Crystal record: Ge3C (P-6m2)

This crystal was derived from Ge3Si (P-6m2; itself made from Ge by substitution) by replacing Si by C.

Method
PBEsol: plane-wave DFT (GPAW), gave the structure
MACE-MPA-0: machine-learned potential, relaxed for itself
PBE: plane-wave DFT (VASP), relaxed for itself

Computing times, on virtual CPUs of a shared server
Method | k-points | One run
PBEsol (GPAW) | 10×10×3 | 41 s on 2 CPUs
PBE (VASP) | 10×10×3 | not given
r2SCAN (VASP) | 10×10×3 | not given
MACE-MPA-0 | n/a | under 1 s on 1 CPU
One run is the wall time to compute the 8-atom cell from scratch, at fixed geometry with those k-points, plus any analysis of its bands, orbitals and charges, which differs between methods.

The density of states is a broadened average over interpolated bands, and can be 20% or more from the value at the Fermi level itself. PBEsol: This metal's shear constants change too much with the k-mesh or smearing to give. The formation energy's elemental references include diamond-cubic C.

Properties
Property | PBEsol | MACE-MPA-0 | PBE
Formation energy (eV/atom) | 0.578 | 0.512 | 0.580
Volume per atom (Å³) | 17.37 | 18.31 | 18.03
Bulk modulus (GPa) | 89 | 57 | n/a
Density of states at E_F (states/eV per atom) | 0.24 | n/a | 0.22
Highest phonon at Γ (cm⁻¹) | 799 | 617 | n/a

It has no band gap in PBEsol, and the states at the Fermi level are mainly Ge p and C p.

Stability
At 0 K, PBEsol finds no imaginary vibration at the zone centre. In PBEsol it is unstable against its elements.

Structure
The crystal is hexagonal, P-6m2 (No. 187), with a = 3.600 Å, c = 12.386 Å. Its sites are C 2g (0, 0, 0.0642); Ge 2i (2/3, 1/3, 0.1176), 2i (2/3, 1/3, 0.3151), 2h (1/3, 2/3, 0.4022).